Relaxed structures from a DFT study of Sn on S's site in MoS2 (P63/mmc)

They can include metastable forms and reference structures, such as a clean host or a free molecule. Learned potentials proposed many of the starting structures, and made any amorphous part.

A periodic cell (Mo18S35Sn, charge -2), relaxed in r2SCAN+rVV10:
54
Lattice="9.5196 0 0 4.7598 8.2442 0 0 0 12.4361" pbc="T T T"
S 1.588 0.917 1.545
S 4.762 0.913 1.548
S 7.935 0.916 1.546
S 3.175 3.66 1.548
S 6.351 3.658 1.545
S 9.524 3.662 1.543
S 4.761 6.413 1.545
S 7.932 6.409 1.548
S 11.108 6.41 1.545
Mo 3.171 1.825 3.104
Mo 6.344 1.826 3.101
Mo 9.518 1.828 3.101
Mo 4.762 4.578 3.094
Mo 7.933 4.57 3.099
Mo 11.105 4.574 3.101
Mo 6.342 7.325 3.098
Mo 9.518 7.322 3.105
Mo 12.692 7.321 3.098
S 1.578 0.919 4.671
S 4.763 0.91 4.662
S 7.942 0.916 4.672
S 3.186 3.666 4.657
S 6.343 3.664 4.657
S 9.522 3.65 4.667
S 4.761 6.405 4.659
S 7.937 6.41 4.656
S 11.109 6.411 4.66
Sn 9.527 1.834 7.275
S 3.156 1.824 7.787
S 6.359 1.83 7.781
S 4.755 4.574 7.789
S 7.932 4.574 7.804
S 11.095 4.568 7.792
S 6.343 7.322 7.801
S 9.519 7.324 7.814
S 12.698 7.332 7.786
Mo 4.77 0.929 9.35
Mo 3.181 3.665 9.338
Mo 6.339 3.666 9.341
Mo 4.761 6.401 9.342
Mo 1.624 0.892 9.368
Mo 7.914 0.904 9.362
Mo 9.522 3.707 9.371
Mo 7.932 6.411 9.363
Mo 11.122 6.413 9.354
S 9.522 1.829 10.843
S 3.186 1.839 10.902
S 6.341 1.841 10.903
S 4.754 4.57 10.898
S 7.906 4.575 10.905
S 11.126 4.582 10.904
S 6.331 7.303 10.905
S 9.526 7.331 10.895
S 12.702 7.313 10.906

A periodic cell (Mo18S35Sn, atomic moments summing to 1.7 μB), relaxed in r2SCAN+rVV10:
54
Lattice="9.5196 0 0 4.7598 8.2442 0 0 0 12.4361" pbc="T T T"
S 1.591 0.914 1.529
S 4.762 0.912 1.532
S 7.933 0.913 1.532
S 3.178 3.663 1.53
S 6.347 3.66 1.529
S 9.524 3.664 1.528
S 4.761 6.409 1.529
S 7.936 6.411 1.531
S 11.107 6.412 1.532
Mo 3.175 1.829 3.084
Mo 6.34 1.83 3.085
Mo 9.518 1.826 3.078
Mo 4.76 4.576 3.082
Mo 7.926 4.574 3.08
Mo 11.109 4.575 3.083
Mo 6.342 7.318 3.08
Mo 9.517 7.322 3.09
Mo 12.693 7.316 3.084
S 1.591 0.912 4.629
S 4.762 0.914 4.643
S 7.935 0.913 4.634
S 3.183 3.666 4.64
S 6.344 3.665 4.64
S 9.521 3.663 4.626
S 4.763 6.404 4.64
S 7.934 6.409 4.639
S 11.11 6.41 4.641
Sn 9.526 1.833 7.106
S 3.133 1.825 7.816
S 6.383 1.836 7.812
S 7.939 4.546 7.823
S 11.083 4.543 7.819
S 4.755 4.574 7.829
S 6.323 7.342 7.821
S 9.518 7.323 7.81
S 12.717 7.351 7.815
Mo 1.593 0.898 9.413
Mo 4.767 0.921 9.354
Mo 7.953 0.925 9.405
Mo 3.163 3.656 9.368
Mo 6.359 3.658 9.371
Mo 9.511 3.681 9.42
Mo 4.763 6.424 9.371
Mo 7.934 6.411 9.362
Mo 11.116 6.412 9.356
S 3.186 1.825 10.931
S 6.341 1.822 10.928
S 9.525 1.83 10.926
S 4.757 4.575 10.911
S 7.92 4.591 10.939
S 11.114 4.59 10.934
S 6.354 7.31 10.937
S 9.524 7.327 10.899
S 12.684 7.323 10.929

A periodic cell (Mo18S35Sn, charge +2), relaxed in r2SCAN+rVV10:
54
Lattice="9.5196 0 0 4.7598 8.2442 0 0 0 12.4361" pbc="T T T"
S 1.601 0.911 1.534
S 4.769 0.913 1.544
S 7.93 0.91 1.543
S 3.186 3.664 1.537
S 6.344 3.657 1.536
S 9.528 3.673 1.529
S 4.762 6.405 1.537
S 7.941 6.415 1.538
S 11.113 6.416 1.545
Mo 3.186 1.836 3.091
Mo 6.339 1.838 3.099
Mo 9.524 1.829 3.066
Mo 4.763 4.575 3.097
Mo 7.921 4.579 3.081
Mo 11.122 4.578 3.089
Mo 6.344 7.311 3.086
Mo 9.521 7.324 3.104
Mo 12.701 7.311 3.099
S 1.601 0.909 4.615
S 7.941 0.918 4.63
S 9.521 3.674 4.605
S 7.934 6.409 4.648
S 4.763 0.916 4.656
S 3.186 3.667 4.65
S 6.349 3.671 4.652
S 4.771 6.404 4.653
S 11.113 6.41 4.652
Sn 9.528 1.869 6.825
S 3.101 1.823 7.831
S 6.401 1.843 7.825
S 7.943 4.522 7.834
S 11.06 4.518 7.836
S 4.745 4.572 7.845
S 9.512 7.323 7.79
S 6.3 7.358 7.827
S 12.73 7.366 7.825
Mo 4.759 0.914 9.342
Mo 7.931 6.415 9.349
Mo 11.102 6.415 9.346
Mo 1.551 0.895 9.436
Mo 8.004 0.95 9.412
Mo 3.143 3.646 9.384
Mo 6.363 3.654 9.386
Mo 4.757 6.438 9.383
Mo 9.49 3.672 9.462
S 3.174 1.812 10.94
S 6.352 1.805 10.923
S 4.749 4.58 10.92
S 9.521 7.333 10.893
S 12.665 7.348 10.925
S 9.524 1.837 10.983
S 7.922 4.61 10.959
S 11.101 4.602 10.951
S 6.369 7.324 10.95

A periodic cell (Mo18S35Sn, charge +2, atomic moments summing to 1.6 μB), relaxed in r2SCAN+rVV10:
54
Lattice="9.5196 0 0 4.7598 8.2442 0 0 0 12.4361" pbc="T T T"
S 1.606 0.907 1.595
S 4.761 0.915 1.615
S 7.92 0.906 1.594
S 3.179 3.663 1.615
S 6.347 3.663 1.611
S 9.525 3.679 1.592
S 4.764 6.406 1.611
S 7.936 6.411 1.616
S 11.108 6.41 1.616
Mo 9.518 1.826 3.116
Mo 3.173 1.829 3.172
Mo 6.34 1.829 3.168
Mo 4.758 4.573 3.173
Mo 7.926 4.571 3.166
Mo 11.108 4.573 3.172
Mo 6.34 7.318 3.166
Mo 9.517 7.323 3.172
Mo 12.692 7.317 3.168
S 1.563 0.929 4.69
S 4.765 0.915 4.716
S 7.961 0.929 4.689
S 9.521 3.631 4.689
S 3.181 3.666 4.713
S 6.351 3.663 4.714
S 4.764 6.412 4.713
S 7.936 6.411 4.715
S 11.11 6.415 4.715
Sn 9.509 1.813 6.991
S 3.153 1.833 7.748
S 6.356 1.83 7.743
S 11.099 4.549 7.75
S 6.325 7.345 7.749
S 9.516 7.321 7.742
S 12.702 7.334 7.742
S 7.94 4.543 7.753
S 4.757 4.573 7.766
Mo 1.601 0.919 9.323
Mo 4.763 0.92 9.285
Mo 7.94 0.921 9.302
Mo 6.367 3.649 9.298
Mo 3.161 3.654 9.306
Mo 9.529 3.674 9.331
Mo 4.76 6.435 9.294
Mo 7.937 6.412 9.282
Mo 11.112 6.41 9.283
S 9.517 1.825 10.836
S 4.765 4.584 10.84
S 9.516 7.322 10.833
S 3.179 1.82 10.869
S 6.346 1.817 10.856
S 7.938 4.591 10.864
S 11.102 4.588 10.869
S 6.359 7.327 10.859
S 12.681 7.333 10.851

A periodic cell (Mo18S35Sn, charge -1, atomic moments summing to 0.8 μB), relaxed in r2SCAN+rVV10:
54
Lattice="9.5196 0 0 4.7598 8.2442 0 0 0 12.4361" pbc="T T T"
S 1.591 0.916 1.539
S 4.761 0.913 1.543
S 7.933 0.914 1.539
S 3.177 3.663 1.544
S 6.35 3.661 1.54
S 9.525 3.664 1.538
S 4.763 6.412 1.54
S 7.935 6.41 1.543
S 11.107 6.411 1.543
Mo 3.173 1.828 3.097
Mo 6.341 1.828 3.094
Mo 9.518 1.826 3.091
Mo 4.762 4.578 3.092
Mo 7.93 4.572 3.093
Mo 11.107 4.574 3.097
Mo 6.344 7.322 3.092
Mo 9.518 7.322 3.101
Mo 12.692 7.319 3.092
S 9.521 3.653 4.648
S 1.584 0.916 4.651
S 4.763 0.913 4.655
S 7.936 0.914 4.652
S 3.185 3.667 4.652
S 6.345 3.664 4.652
S 4.763 6.407 4.652
S 7.936 6.41 4.652
S 11.11 6.412 4.654
Sn 9.509 1.817 7.206
S 3.155 1.837 7.794
S 6.352 1.824 7.787
S 7.948 4.544 7.818
S 11.101 4.55 7.801
S 4.758 4.576 7.807
S 9.516 7.321 7.813
S 12.689 7.34 7.793
S 6.333 7.353 7.815
Mo 6.348 3.648 9.35
Mo 4.752 6.42 9.346
Mo 1.627 0.934 9.389
Mo 4.765 0.924 9.354
Mo 7.909 0.912 9.371
Mo 3.175 3.659 9.356
Mo 9.549 3.681 9.396
Mo 7.932 6.408 9.355
Mo 11.117 6.407 9.355
S 3.193 1.837 10.926
S 6.334 1.832 10.914
S 9.517 1.823 10.877
S 4.761 4.58 10.896
S 7.922 4.575 10.914
S 11.124 4.586 10.927
S 6.339 7.318 10.909
S 9.517 7.321 10.895
S 12.692 7.315 10.909

A periodic cell (Mo18S35Sn, charge +1, atomic moments summing to 0.8 μB), relaxed in r2SCAN+rVV10:
54
Lattice="9.5196 0 0 4.7598 8.2442 0 0 0 12.4361" pbc="T T T"
S 1.596 0.911 1.536
S 4.762 0.912 1.544
S 7.927 0.91 1.538
S 3.179 3.665 1.542
S 6.344 3.662 1.54
S 9.523 3.669 1.535
S 4.762 6.407 1.54
S 7.936 6.411 1.544
S 11.106 6.411 1.545
Mo 3.178 1.833 3.095
Mo 6.338 1.833 3.096
Mo 9.518 1.826 3.074
Mo 4.76 4.576 3.1
Mo 7.924 4.574 3.092
Mo 11.113 4.575 3.097
Mo 6.343 7.315 3.093
Mo 9.518 7.323 3.105
Mo 12.694 7.314 3.095
S 1.59 0.913 4.63
S 7.934 0.913 4.634
S 9.519 3.656 4.628
S 4.761 0.916 4.655
S 3.182 3.665 4.654
S 6.344 3.666 4.654
S 4.764 6.407 4.655
S 7.934 6.409 4.654
S 11.111 6.411 4.655
Sn 9.53 1.821 7.005
S 3.146 1.836 7.803
S 6.366 1.839 7.796
S 7.948 4.529 7.816
S 11.084 4.525 7.816
S 4.759 4.574 7.822
S 9.516 7.319 7.791
S 6.321 7.362 7.813
S 12.71 7.355 7.806
Mo 4.764 0.915 9.345
Mo 7.939 6.409 9.347
Mo 11.108 6.409 9.343
Mo 1.609 0.926 9.411
Mo 7.931 0.938 9.391
Mo 6.364 3.648 9.365
Mo 3.163 3.651 9.367
Mo 9.516 3.664 9.43
Mo 4.761 6.431 9.357
S 3.191 1.824 10.937
S 6.337 1.819 10.927
S 9.52 1.82 10.926
S 4.762 4.583 10.903
S 7.929 4.595 10.939
S 11.112 4.591 10.936
S 6.358 7.316 10.925
S 9.52 7.321 10.89
S 12.681 7.326 10.914

A periodic cell (Mo18S35Sn, charge +2), relaxed in r2SCAN+rVV10:
54
Lattice="9.5196 0 0 4.7598 8.2442 0 0 0 12.4361" pbc="T T T"
S 1.602 0.917 1.51
S 4.775 0.921 1.526
S 7.931 0.918 1.527
S 3.185 3.672 1.515
S 6.342 3.66 1.518
S 9.527 3.68 1.508
S 4.755 6.412 1.516
S 7.941 6.42 1.513
S 11.114 6.426 1.528
Mo 9.525 1.836 3.047
Mo 3.189 1.843 3.067
Mo 6.344 1.843 3.086
Mo 4.761 4.582 3.077
Mo 7.919 4.587 3.059
Mo 11.121 4.587 3.068
Mo 6.344 7.313 3.059
Mo 9.52 7.331 3.084
Mo 12.702 7.324 3.085
S 1.608 0.907 4.582
S 4.762 0.923 4.637
S 7.953 0.93 4.626
S 3.185 3.673 4.629
S 6.348 3.679 4.633
S 9.518 3.685 4.58
S 4.772 6.41 4.633
S 7.931 6.415 4.626
S 11.111 6.419 4.634
Sn 9.705 1.933 6.806
S 3.082 1.809 7.825
S 6.384 1.824 7.819
S 7.93 4.503 7.83
S 11.046 4.493 7.829
S 4.729 4.555 7.84
S 6.285 7.346 7.825
S 9.499 7.305 7.784
S 12.714 7.354 7.818
Mo 4.745 0.897 9.337
Mo 7.918 6.398 9.346
Mo 11.088 6.398 9.339
Mo 1.541 0.879 9.443
Mo 7.983 0.936 9.4
Mo 3.129 3.629 9.383
Mo 6.348 3.635 9.379
Mo 4.741 6.421 9.377
Mo 9.476 3.652 9.463
S 3.165 1.796 10.941
S 6.34 1.785 10.916
S 4.738 4.564 10.916
S 11.088 4.587 10.949
S 6.354 7.302 10.949
S 9.509 7.314 10.887
S 12.651 7.335 10.918
S 9.505 1.818 10.979
S 7.908 4.591 10.956

A periodic cell (Mo38S75Sn, charge -2), relaxed in r2SCAN+rVV10:
114
Lattice="-11.1062 -8.2442 0 1.5866 -13.7404 0 -3.1732 -5.4962 12.4361" pbc="T T T"
S -7.934 -21.071 1.544
S -9.522 -18.321 1.543
S -6.346 -18.321 1.549
S -7.933 -15.573 1.549
S -0.004 -12.827 1.543
S -11.108 -10.081 1.549
S -1.591 -10.077 1.549
S -4.761 -15.572 1.551
S -1.588 -15.576 1.551
S -9.521 -12.827 1.553
S -6.348 -12.826 1.552
S -3.177 -12.825 1.552
S -7.935 -10.079 1.551
S -4.764 -10.077 1.553
S -6.347 -7.329 1.552
S -3.176 -7.329 1.554
S -0.003 -7.33 1.55
S -4.76 -4.582 1.553
S -1.589 -4.583 1.554
Mo -9.522 -20.155 3.099
Mo -6.349 -20.153 3.102
Mo -7.934 -17.407 3.1
Mo -4.76 -17.404 3.106
Mo -9.521 -14.66 3.108
Mo -6.348 -14.657 3.108
Mo -3.174 -14.657 3.108
Mo -0.001 -14.659 3.101
Mo -11.107 -11.913 3.107
Mo -7.935 -11.911 3.109
Mo -4.763 -11.91 3.109
Mo -1.589 -11.909 3.102
Mo -9.523 -9.163 3.101
Mo -6.351 -9.161 3.11
Mo -3.178 -9.161 3.107
Mo -0.004 -9.163 3.101
Mo -4.762 -6.413 3.11
Mo -1.589 -6.415 3.11
Mo -3.174 -3.666 3.11
S -7.94 -21.067 4.662
S -9.521 -18.328 4.662
S -6.346 -18.32 4.663
S -3.176 -18.32 4.665
S -11.106 -15.578 4.664
S -7.935 -15.577 4.663
S -4.76 -15.573 4.664
S -1.587 -15.571 4.664
S -9.522 -12.829 4.665
S -6.349 -12.826 4.666
S -3.173 -12.825 4.664
S 0.003 -12.823 4.662
S -11.108 -10.08 4.663
S -7.938 -10.076 4.664
S -4.763 -10.076 4.665
S -1.591 -10.077 4.663
S -6.352 -7.329 4.665
S -3.176 -7.331 4.666
S -1.587 -4.583 4.666
Sn -9.519 -20.151 7.283
S -11.098 -22.888 7.791
S -6.364 -20.151 7.793
S -11.101 -17.418 7.794
S -7.94 -17.418 7.793
S -4.756 -17.4 7.785
S -1.582 -17.403 7.782
S -12.695 -14.663 7.784
S -9.52 -14.669 7.792
S -6.344 -14.66 7.785
S -3.164 -14.65 7.791
S -11.106 -11.916 7.785
S -7.939 -11.911 7.785
S -4.76 -11.904 7.784
S -1.573 -11.906 7.791
S -6.359 -9.156 7.792
S -3.181 -9.157 7.785
S -9.529 -9.15 7.793
S -4.767 -6.409 7.783
Mo -9.521 -23.831 9.342
Mo -12.707 -18.314 9.343
Mo -6.336 -18.313 9.343
Mo -3.17 -18.318 9.337
Mo -11.115 -15.573 9.348
Mo -7.925 -15.571 9.348
Mo -4.753 -15.569 9.339
Mo -1.582 -15.578 9.346
Mo -12.694 -12.829 9.338
Mo -9.521 -12.832 9.34
Mo -6.347 -12.824 9.337
Mo -3.177 -12.816 9.346
Mo -7.938 -10.085 9.348
Mo -4.767 -10.072 9.34
Mo -6.346 -7.322 9.347
Mo -3.18 -7.325 9.338
Mo -11.137 -21.085 9.377
Mo -7.902 -21.089 9.379
Mo -9.52 -18.281 9.38
S -11.101 -22.926 10.909
S -7.94 -22.93 10.911
S -9.52 -20.152 10.862
S -12.714 -20.135 10.909
S -6.327 -20.133 10.91
S -11.135 -17.396 10.911
S -7.906 -17.395 10.911
S -4.75 -17.398 10.896
S -1.585 -17.409 10.893
S -12.701 -14.657 10.895
S -9.52 -14.662 10.896
S -6.338 -14.652 10.895
S -3.17 -14.653 10.894
S -11.108 -11.921 10.896
S -7.934 -11.919 10.895
S -4.768 -11.904 10.894
S -6.352 -9.159 10.896
S -3.186 -9.154 10.896
S -4.759 -6.407 10.895

A periodic cell (Mo38S75Sn, atomic moments summing to 1.7 μB), relaxed in r2SCAN+rVV10:
114
Lattice="-11.1062 -8.2442 0 1.5866 -13.7404 0 -3.1732 -5.4962 12.4361" pbc="T T T"
S -7.93 -21.073 1.539
S -9.521 -18.317 1.54
S -6.34 -18.318 1.547
S -0.006 -12.828 1.539
S -11.108 -10.086 1.545
S -1.595 -10.074 1.545
S -7.93 -15.568 1.553
S -4.759 -15.571 1.558
S -1.59 -15.579 1.552
S -9.52 -12.829 1.558
S -6.348 -12.825 1.56
S -3.18 -12.825 1.553
S -7.932 -10.083 1.552
S -4.765 -10.076 1.557
S -6.343 -7.33 1.551
S -3.176 -7.327 1.556
S -0.004 -7.325 1.551
S -4.758 -4.581 1.557
S -1.589 -4.584 1.556
Mo -9.521 -20.154 3.087
Mo -6.343 -20.149 3.096
Mo -7.928 -17.404 3.097
Mo -4.757 -17.404 3.11
Mo -9.521 -14.661 3.111
Mo -6.346 -14.657 3.115
Mo -3.172 -14.656 3.112
Mo 0 -14.664 3.097
Mo -11.108 -11.914 3.11
Mo -7.935 -11.911 3.114
Mo -4.763 -11.908 3.114
Mo -1.593 -11.905 3.097
Mo -9.523 -9.169 3.096
Mo -6.351 -9.16 3.111
Mo -3.178 -9.159 3.109
Mo -0.009 -9.16 3.096
Mo -4.761 -6.413 3.112
Mo -1.589 -6.414 3.112
Mo -3.174 -3.667 3.113
S -7.93 -21.073 4.639
S -9.521 -18.317 4.639
S -0.005 -12.828 4.64
S -6.344 -18.32 4.661
S -3.174 -18.32 4.669
S -11.108 -15.579 4.664
S -7.933 -15.578 4.665
S -4.756 -15.573 4.669
S -1.583 -15.572 4.665
S -9.522 -12.83 4.668
S -6.348 -12.825 4.671
S -3.171 -12.822 4.665
S -11.107 -10.082 4.66
S -7.939 -10.076 4.665
S -4.764 -10.073 4.668
S -1.592 -10.075 4.661
S -6.352 -7.326 4.664
S -3.176 -7.33 4.668
S -1.586 -4.583 4.669
Sn -9.518 -20.149 7.122
S -11.081 -22.86 7.832
S -6.395 -20.151 7.833
S -11.085 -17.444 7.834
S -7.956 -17.446 7.833
S -4.773 -17.412 7.811
S -1.584 -17.398 7.801
S -12.689 -14.662 7.803
S -9.521 -14.662 7.809
S -6.351 -14.663 7.801
S -3.167 -14.653 7.807
S -11.106 -11.893 7.813
S -7.938 -11.9 7.801
S -4.752 -11.908 7.801
S -1.539 -11.905 7.832
S -6.352 -9.157 7.809
S -3.16 -9.167 7.812
S -9.544 -9.12 7.833
S -4.767 -6.413 7.802
Mo -9.52 -23.804 9.383
Mo -11.104 -21.067 9.446
Mo -7.934 -21.069 9.448
Mo -12.683 -18.326 9.383
Mo -9.52 -18.319 9.449
Mo -6.356 -18.326 9.383
Mo -3.173 -18.32 9.355
Mo -11.106 -15.575 9.368
Mo -7.934 -15.576 9.366
Mo -4.759 -15.571 9.355
Mo -1.582 -15.57 9.365
Mo -12.693 -12.824 9.356
Mo -9.519 -12.823 9.357
Mo -6.347 -12.823 9.35
Mo -3.169 -12.821 9.364
Mo -7.936 -10.073 9.367
Mo -4.76 -10.076 9.357
Mo -6.351 -7.326 9.366
Mo -3.174 -7.327 9.356
S -4.753 -17.399 10.914
S -1.588 -17.407 10.911
S -12.696 -14.654 10.913
S -9.519 -14.654 10.914
S -6.344 -14.651 10.91
S -3.175 -14.656 10.912
S -11.106 -11.916 10.916
S -7.929 -11.912 10.911
S -4.764 -11.909 10.91
S -6.345 -9.161 10.914
S -3.181 -9.156 10.916
S -4.758 -6.41 10.912
S -11.114 -22.918 10.955
S -7.925 -22.919 10.957
S -12.712 -20.15 10.955
S -9.52 -20.152 10.967
S -6.327 -20.149 10.956
S -11.12 -17.388 10.957
S -7.92 -17.387 10.956

A periodic cell (Mo38S75Sn, charge +2), relaxed in r2SCAN+rVV10:
114
Lattice="-11.1062 -8.2442 0 1.5866 -13.7404 0 -3.1732 -5.4962 12.4361" pbc="T T T"
S -7.92 -21.075 1.517
S -9.517 -18.308 1.518
S -6.326 -18.311 1.526
S -7.922 -15.562 1.541
S -1.586 -15.58 1.539
S -9.515 -12.831 1.546
S -3.181 -12.822 1.54
S -0.008 -12.83 1.519
S -11.104 -10.095 1.524
S -7.926 -10.087 1.537
S -4.765 -10.073 1.545
S -1.601 -10.067 1.523
S -6.334 -7.327 1.534
S -3.174 -7.323 1.541
S -0.003 -7.319 1.536
S -4.75 -4.578 1.545
S -1.585 -4.584 1.543
S -4.75 -15.566 1.55
S -6.343 -12.823 1.551
Mo -9.517 -20.152 3.051
Mo -6.332 -20.14 3.075
Mo -7.912 -17.4 3.076
Mo -4.747 -17.4 3.099
Mo -9.517 -14.664 3.099
Mo -6.338 -14.654 3.106
Mo -3.162 -14.651 3.101
Mo 0.01 -14.673 3.077
Mo -11.103 -11.918 3.097
Mo -7.931 -11.912 3.104
Mo -4.76 -11.903 3.104
Mo -1.595 -11.894 3.076
Mo -9.522 -9.177 3.075
Mo -6.351 -9.155 3.097
Mo -3.179 -9.154 3.095
Mo -0.016 -9.156 3.074
Mo -4.756 -6.409 3.1
Mo -1.587 -6.413 3.1
Mo -3.167 -3.666 3.102
S -7.917 -21.076 4.602
S -9.518 -18.303 4.599
S -6.334 -18.316 4.645
S -11.108 -15.579 4.649
S -0.008 -12.829 4.604
S -11.102 -10.087 4.644
S -7.938 -10.075 4.65
S -1.594 -10.069 4.643
S -6.348 -7.321 4.649
S -3.166 -18.318 4.658
S -7.925 -15.578 4.652
S -4.746 -15.569 4.659
S -1.574 -15.572 4.651
S -9.518 -12.834 4.657
S -6.343 -12.822 4.662
S -3.167 -12.815 4.652
S -4.765 -10.067 4.655
S -3.175 -7.327 4.656
S -1.582 -4.585 4.658
Sn -9.519 -20.134 6.766
S -11.069 -22.831 7.84
S -6.446 -20.155 7.842
S -11.073 -17.486 7.846
S -7.989 -17.491 7.844
S -4.805 -17.432 7.803
S -1.595 -17.399 7.786
S -12.691 -14.667 7.789
S -9.532 -14.66 7.791
S -6.369 -14.675 7.78
S -3.182 -14.665 7.787
S -11.117 -11.873 7.805
S -7.947 -11.895 7.78
S -4.75 -11.916 7.779
S -1.503 -11.908 7.839
S -6.352 -9.162 7.788
S -3.145 -9.184 7.805
S -9.576 -9.089 7.842
S -4.777 -6.423 7.788
Mo -3.188 -18.328 9.338
Mo -7.954 -15.587 9.347
Mo -4.779 -15.581 9.335
Mo -1.594 -15.565 9.348
Mo -12.702 -12.823 9.339
Mo -9.527 -12.818 9.338
Mo -6.355 -12.828 9.325
Mo -3.166 -12.834 9.344
Mo -7.943 -10.064 9.346
Mo -4.76 -10.086 9.337
Mo -6.368 -7.336 9.348
Mo -3.177 -7.336 9.339
Mo -9.529 -23.782 9.391
Mo -12.667 -18.345 9.393
Mo -6.391 -18.345 9.391
Mo -11.106 -15.585 9.352
Mo -11.075 -21.053 9.469
Mo -7.98 -21.052 9.472
Mo -9.53 -18.363 9.479
S -4.766 -17.406 10.901
S -1.601 -17.408 10.892
S -12.701 -14.657 10.895
S -6.361 -14.655 10.888
S -3.192 -14.665 10.894
S -9.526 -14.648 10.898
S -11.114 -11.916 10.902
S -7.932 -11.909 10.889
S -4.769 -11.922 10.888
S -6.346 -9.17 10.896
S -3.187 -9.164 10.903
S -4.767 -6.42 10.893
S -11.138 -22.906 10.96
S -7.918 -22.907 10.96
S -12.712 -20.178 10.959
S -9.53 -20.157 11.032
S -6.343 -20.175 10.962
S -11.109 -17.386 10.968
S -7.949 -17.386 10.966

A periodic cell (Mo38S75Sn, charge -1, atomic moments summing to 0.8 μB), relaxed in r2SCAN+rVV10:
114
Lattice="-11.1062 -8.2442 0 1.5866 -13.7404 0 -3.1732 -5.4962 12.4361" pbc="T T T"
S -7.932 -21.072 1.541
S -9.522 -18.32 1.543
S -6.344 -18.32 1.548
S -0.006 -12.828 1.54
S -11.108 -10.085 1.547
S -1.594 -10.075 1.548
S -7.932 -15.572 1.553
S -4.761 -15.572 1.555
S -1.59 -15.579 1.551
S -9.52 -12.829 1.557
S -6.349 -12.827 1.557
S -3.18 -12.825 1.552
S -7.933 -10.082 1.552
S -4.765 -10.077 1.556
S -6.345 -7.33 1.551
S -3.176 -7.328 1.556
S -0.004 -7.329 1.553
S -4.76 -4.582 1.555
S -1.589 -4.585 1.556
Mo -9.523 -20.157 3.093
Mo -6.346 -20.152 3.099
Mo -7.932 -17.407 3.1
Mo -4.759 -17.405 3.109
Mo -9.521 -14.661 3.112
Mo -6.348 -14.658 3.113
Mo -3.174 -14.657 3.11
Mo -0.002 -14.663 3.097
Mo -11.108 -11.914 3.109
Mo -7.935 -11.911 3.112
Mo -4.764 -11.909 3.112
Mo -1.593 -11.908 3.098
Mo -9.523 -9.166 3.098
Mo -6.351 -9.161 3.111
Mo -3.178 -9.161 3.109
Mo -0.006 -9.163 3.101
Mo -4.762 -6.414 3.112
Mo -1.589 -6.415 3.113
Mo -3.174 -3.667 3.112
S -7.935 -21.071 4.649
S -0.005 -12.829 4.647
S -9.522 -18.326 4.652
S -6.345 -18.321 4.662
S -3.175 -18.321 4.668
S -11.107 -15.58 4.666
S -7.934 -15.579 4.666
S -4.758 -15.574 4.667
S -1.585 -15.572 4.664
S -9.523 -12.829 4.668
S -6.349 -12.826 4.669
S -3.173 -12.824 4.664
S -11.108 -10.081 4.661
S -7.939 -10.075 4.665
S -4.764 -10.075 4.667
S -1.592 -10.078 4.662
S -6.352 -7.328 4.664
S -3.177 -7.331 4.668
S -1.587 -4.583 4.668
Sn -9.537 -20.188 7.215
S -11.106 -22.869 7.81
S -6.357 -20.139 7.81
S -11.084 -17.457 7.822
S -7.935 -17.444 7.817
S -4.76 -17.405 7.802
S -1.583 -17.402 7.792
S -12.688 -14.669 7.792
S -9.52 -14.671 7.798
S -6.35 -14.663 7.795
S -3.172 -14.654 7.803
S -11.108 -11.902 7.795
S -7.943 -11.902 7.791
S -4.764 -11.907 7.794
S -1.581 -11.912 7.807
S -6.356 -9.154 7.802
S -3.173 -9.166 7.8
S -9.538 -9.11 7.818
S -4.761 -6.412 7.795
Mo -3.167 -18.32 9.349
Mo -12.691 -12.829 9.344
Mo -9.524 -12.827 9.344
Mo -6.354 -12.823 9.344
Mo -3.173 -7.33 9.347
Mo -9.529 -23.81 9.355
Mo -11.149 -21.067 9.41
Mo -7.897 -21.036 9.414
Mo -12.705 -18.336 9.364
Mo -9.496 -18.326 9.418
Mo -6.334 -18.324 9.372
Mo -11.106 -15.585 9.353
Mo -7.93 -15.579 9.356
Mo -4.759 -15.571 9.352
Mo -1.587 -15.576 9.358
Mo -3.185 -12.822 9.361
Mo -7.942 -10.072 9.355
Mo -4.768 -10.076 9.35
Mo -6.341 -7.323 9.361
S -11.109 -22.923 10.926
S -7.94 -22.91 10.924
S -9.525 -20.16 10.918
S -12.73 -20.143 10.936
S -6.312 -20.14 10.943
S -11.119 -17.406 10.93
S -7.914 -17.393 10.94
S -4.743 -17.397 10.913
S -1.581 -17.411 10.903
S -12.691 -14.661 10.9
S -9.522 -14.661 10.9
S -6.347 -14.652 10.903
S -3.177 -14.658 10.908
S -11.108 -11.913 10.899
S -7.941 -11.91 10.9
S -4.777 -11.907 10.905
S -6.352 -9.162 10.905
S -3.185 -9.158 10.907
S -4.749 -6.41 10.906
